Relaxed structures: Cs2ZnF5

In Cs2ZnF5, a fraction x of the F atoms was replaced by Cl. Every composition used one cell of 8 atoms with 5 of these sites, and the atoms and the lattice relaxed.

Cs2ZnF5 (P4/mmm), relaxed in LDA (GPAW):
{"group": "P4/mmm", "cell": {"a": 6.188, "c": 4.026}, "sites": [["Cs", "2e", 0, 0.5, 0.5], ["F", "1b", 0, 0, 0.5], ["F", "4j", 0.2136, 0.2136, 0], ["Zn", "1a", 0, 0, 0]]}

Cs2ZnF5 (P4/mmm), relaxed in MS-B86bl (VASP):
{"group": "P4/mmm", "cell": {"a": 6.644, "c": 4.273}, "sites": [["Cs", "2e", 0, 0.5, 0.5], ["F", "1b", 0, 0, 0.5], ["F", "4j", 0.2056, 0.2056, 0], ["Zn", "1a", 0, 0, 0]]}

Cs2ZnF5 (P4/mmm), relaxed in HSE06 (our DFT code):
{"group": "P4/mmm", "cell": {"a": 6.428, "c": 4.24}, "sites": [["Cs", "2e", 0, 0.5, 0.5], ["F", "1b", 0, 0, 0.5], ["F", "4j", 0.2082, 0.2082, 0], ["Zn", "1a", 0, 0, 0]]}

Cs2ZnF5 (P4/mmm), relaxed in HSE03 (our DFT code):
{"group": "P4/mmm", "cell": {"a": 6.436, "c": 4.238}, "sites": [["Cs", "2e", 0, 0.5, 0.5], ["F", "1b", 0, 0, 0.5], ["F", "4j", 0.2081, 0.2081, 0], ["Zn", "1a", 0, 0, 0]]}

Cs2ZnF5 (P4/mmm), relaxed in optB88-vdW (SIESTA):
{"group": "P4/mmm", "cell": {"a": 6.324, "c": 4.203}, "sites": [["Cs", "2e", 0, 0.5, 0.5], ["F", "1b", 0, 0, 0.5], ["F", "4j", 0.2177, 0.2177, 0], ["Zn", "1a", 0, 0, 0]]}

Cs2ZnCl2F3 (Cmmm), unstable to distortion according to a learned potential, relaxed in HSE06 (our DFT code):
{"group": "Cmmm", "cell": {"a": 8.075, "b": 11.241, "c": 4.177}, "sites": [["Cl", "4g", 0.1607, 0.5, 0], ["Cs", "4f", 0.25, 0.25, 0.5], ["F", "2d", 0, 0, 0.5], ["F", "4i", 0, 0.1685, 0], ["Zn", "2a", 0, 0, 0]]}

Cs2ZnCl2F3 (Cmmm), unstable to distortion according to a learned potential, relaxed in HSE03 (our DFT code):
{"group": "Cmmm", "cell": {"a": 8.099, "b": 11.242, "c": 4.175}, "sites": [["Cl", "4g", 0.1602, 0.5, 0], ["Cs", "4f", 0.25, 0.25, 0.5], ["F", "2d", 0, 0, 0.5], ["F", "4i", 0, 0.1686, 0], ["Zn", "2a", 0, 0, 0]]}

Cs2ZnCl3F2 (Amm2), unstable to distortion according to a learned potential, relaxed in PBEsol (our DFT code):
{"group": "Amm2", "cell": {"a": 4.321, "b": 9.29, "c": 10.449}, "sites": [["Cl", "2a", 0, 0, 0.783], ["Cl", "4d", 0, 0.2456, 0.5019], ["Cs", "4e", 0.5, 0.2124, 0.2489], ["F", "2a", 0, 0, 0.1926], ["F", "2b", 0.5, 0, 0.0148], ["Zn", "2a", 0, 0, 0.0081]]}

Cs2ZnCl3F2 (Amm2), unstable to distortion according to a learned potential, relaxed in LDA (GPAW) (doubtful: it relaxed to a cell whose proportions differ from the given one's by over 8%):
{"group": "Amm2", "cell": {"a": 4.314, "b": 8.751, "c": 9.979}, "sites": [["Cl", "2a", 0, 0, 0.7742], ["Cl", "4d", 0, 0.2316, 0.506], ["Cs", "4e", 0.5, 0.2116, 0.2537], ["F", "2a", 0, 0, 0.1938], ["F", "2b", 0.5, 0, 0.0075], ["Zn", "2a", 0, 0, 0.005]]}

Cs2ZnCl3F2 (Amm2), unstable to distortion according to a learned potential, relaxed in MS-B86bl (VASP):
{"group": "Amm2", "cell": {"a": 4.376, "b": 10.052, "c": 11.253}, "sites": [["Cl", "2a", 0, 0, 0.7969], ["Cl", "4d", 0, 0.239, 0.0003], ["Cs", "4e", 0.5, 0.2132, 0.2453], ["F", "2a", 0, 0, 0.184], ["F", "2b", 0.5, 0, 0.0187], ["Zn", "2a", 0, 0, 0.0094]]}

Cs2ZnCl3F2 (Amm2), unstable to distortion according to a learned potential, relaxed in r2SCAN+SOC (our DFT code):
{"group": "Amm2", "cell": {"a": 4.305, "b": 9.418, "c": 10.699}, "sites": [["Cl", "2a", 0, 0, 0.7873], ["Cl", "4d", 0, 0.2474, 0.5018], ["Cs", "4e", 0.5, 0.2109, 0.2492], ["F", "2a", 0, 0, 0.1879], ["F", "2b", 0.5, 0, 0.0142], ["Zn", "2a", 0, 0, 0.0086]]}

Cs2ZnCl3F2 (Amm2), unstable to distortion according to a learned potential, relaxed in HSE06 (our DFT code):
{"group": "Amm2", "cell": {"a": 4.304, "b": 9.638, "c": 10.908}, "sites": [["Cl", "2a", 0, 0, 0.7907], ["Cl", "4d", 0, 0.2483, 0.9985], ["Cs", "4e", 0.5, 0.2114, 0.246], ["F", "2a", 0, 0, 0.1893], ["F", "2b", 0.5, 0, 0.019], ["Zn", "2a", 0, 0, 0.012]]}

Cs2ZnCl3F2 (Amm2), unstable to distortion according to a learned potential, relaxed in HSE03 (our DFT code):
{"group": "Amm2", "cell": {"a": 4.304, "b": 9.643, "c": 10.915}, "sites": [["Cl", "2a", 0, 0, 0.7908], ["Cl", "4d", 0, 0.2488, 0.9984], ["Cs", "4e", 0.5, 0.2114, 0.2458], ["F", "2a", 0, 0, 0.1894], ["F", "2b", 0.5, 0, 0.0192], ["Zn", "2a", 0, 0, 0.0121]]}

Cs2ZnCl3F2 (Amm2), unstable to distortion according to a learned potential, relaxed in optB88-vdW (SIESTA):
{"group": "Amm2", "cell": {"a": 4.408, "b": 9.077, "c": 10.424}, "sites": [["Cl", "2a", 0, 0, 0.7752], ["Cl", "4d", 0, 0.2229, 0.5037], ["Cs", "4e", 0.5, 0.2121, 0.2515], ["F", "2a", 0, 0, 0.1958], ["F", "2b", 0.5, 0, 0.0097], ["Zn", "2a", 0, 0, 0.009]]}

Cs2ZnCl4F (P4/mmm), unstable to distortion according to a learned potential, relaxed in r2SCAN (our DFT code):
{"group": "P4/mmm", "cell": {"a": 7.649, "c": 4.278}, "sites": [["Cl", "4j", 0.2203, 0.2203, 0], ["Cs", "2e", 0, 0.5, 0.5], ["F", "1b", 0, 0, 0.5], ["Zn", "1a", 0, 0, 0]]}

Cs2ZnCl4F (P4/mmm), unstable to distortion according to a learned potential, relaxed in PBEsol (our DFT code):
{"group": "P4/mmm", "cell": {"a": 7.362, "c": 4.365}, "sites": [["Cl", "4j", 0.2262, 0.2262, 0], ["Cs", "2e", 0, 0.5, 0.5], ["F", "1b", 0, 0, 0.5], ["Zn", "1a", 0, 0, 0]]}

Cs2ZnCl4F (P4/mmm), unstable to distortion according to a learned potential, relaxed in HSE06 (our DFT code):
{"group": "P4/mmm", "cell": {"a": 7.678, "c": 4.32}, "sites": [["Cl", "4j", 0.2201, 0.2201, 0], ["Cs", "2e", 0, 0.5, 0.5], ["F", "1b", 0, 0, 0.5], ["Zn", "1a", 0, 0, 0]]}

Cs2ZnCl4F (P4/mmm), unstable to distortion according to a learned potential, relaxed in HSE03 (our DFT code):
{"group": "P4/mmm", "cell": {"a": 7.686, "c": 4.318}, "sites": [["Cl", "4j", 0.2202, 0.2202, 0], ["Cs", "2e", 0, 0.5, 0.5], ["F", "1b", 0, 0, 0.5], ["Zn", "1a", 0, 0, 0]]}

Cs2ZnCl5 (P4/mmm), unstable to distortion according to a learned potential, relaxed in MS-B86bl (VASP):
{"group": "P4/mmm", "cell": {"a": 7.522, "c": 5.315}, "sites": [["Cl", "1b", 0, 0, 0.5], ["Cl", "4j", 0.2248, 0.2248, 0], ["Cs", "2e", 0, 0.5, 0.5], ["Zn", "1a", 0, 0, 0]]}

Cs2ZnCl5 (P4/mmm), unstable to distortion according to a learned potential, relaxed in r2SCAN+SOC (our DFT code):
{"group": "P4/mmm", "cell": {"a": 7.014, "c": 5.231}, "sites": [["Cl", "1b", 0, 0, 0.5], ["Cl", "4j", 0.2387, 0.2387, 0], ["Cs", "2e", 0, 0.5, 0.5], ["Zn", "1a", 0, 0, 0]]}

Cs2ZnCl5 (P4/mmm), unstable to distortion according to a learned potential, relaxed in HSE06 (our DFT code):
{"group": "P4/mmm", "cell": {"a": 7.094, "c": 5.268}, "sites": [["Cl", "1b", 0, 0, 0.5], ["Cl", "4j", 0.2361, 0.2361, 0], ["Cs", "2e", 0, 0.5, 0.5], ["Zn", "1a", 0, 0, 0]]}

Cs2ZnCl5 (P4/mmm), unstable to distortion according to a learned potential, relaxed in HSE03 (our DFT code):
{"group": "P4/mmm", "cell": {"a": 7.101, "c": 5.267}, "sites": [["Cl", "1b", 0, 0, 0.5], ["Cl", "4j", 0.2366, 0.2366, 0], ["Cs", "2e", 0, 0.5, 0.5], ["Zn", "1a", 0, 0, 0]]}

Cs2ZnCl5 (P4/mmm), unstable to distortion according to a learned potential, relaxed in optB88-vdW (SIESTA):
{"group": "P4/mmm", "cell": {"a": 6.946, "c": 5.214}, "sites": [["Cl", "1b", 0, 0, 0.5], ["Cl", "4j", 0.2491, 0.2491, 0], ["Cs", "2e", 0, 0.5, 0.5], ["Zn", "1a", 0, 0, 0]]}
